Computed properties of PdAu4 (Immm)

PdAu4 was derived from PdCu4 (Immm) by replacing Cu by Au.

r2SCAN: meta-GGA DFT, gave the structure
PBEsol: plane-wave DFT, relaxed for itself
PET-OMAD-S: machine-learned potential, relaxed for itself
HSEsol: hybrid DFT, relaxed for itself

Computing times, on virtual CPUs of a shared AMD EPYC server
Method | k-points | One run
r2SCAN | 13×13×13 | 2.7 min on 1 CPU
PBEsol | 13×13×13 | 2 min on 1 CPU
r2SCAN+SOC | 13×13×13 | 3.5 min on 6 CPUs
HSEsol | 11×11×11 | 53 s on 16 CPUs
HSE06 | 11×11×11 | 52 s on 16 CPUs
PET-OMAD-S | n/a | under 1 s on 1 CPU
One run is the wall time to compute the 5-atom cell from scratch, at fixed geometry with those k-points, plus any analysis of its bands, orbitals and charges, which differs between methods.

HSEsol tends to make a metal's bands too wide and its moments too large, so a GGA is often nearer to measurement. HSEsol is HSE06's screened hybrid on PBEsol in place of PBE. The density of states is a broadened average over interpolated bands, and can be 20% or more from the value at the Fermi level itself.

The crystal is orthorhombic (Immm). Its primitive cell in extended XYZ format, in Å:
5
Lattice="-2.9323 0 0 0 4.0157 0 1.4661 -2.0079 -7.2056" pbc="T T T"
Au -1.466 2.008 -4.346
Au 0 0 -2.86
Au -1.466 2.008 -1.405
Au 0 0 -5.801
Pd 0 0 0

Property | Method and value
Formation energy (eV/atom) | r2SCAN gives −0.069, PBEsol gives −0.058, PET-OMAD-S gives −0.057
Volume per atom (Å³) | r2SCAN gives 16.97, PBEsol gives 16.47, PET-OMAD-S gives 16.40, HSEsol gives 16.42
Bulk modulus (GPa) | r2SCAN gives 158, PBEsol gives 181, PET-OMAD-S gives 171
Density of states at E_F (states/eV per atom) | r2SCAN gives 0.28, PBEsol gives 0.31, HSEsol gives 0.23
Shear modulus (GPa) | r2SCAN gives 21, PBEsol gives 29, PET-OMAD-S gives 30
Debye temperature from elasticity (K) | r2SCAN gives 145, PBEsol gives 167, PET-OMAD-S gives 172
Highest phonon at Γ (cm⁻¹) | PBEsol gives 171, PET-OMAD-S gives 167

It has no band gap in r2SCAN. It has none in HSEsol or HSE06 either.

At 0 K, PBEsol finds no imaginary vibration at the zone centre.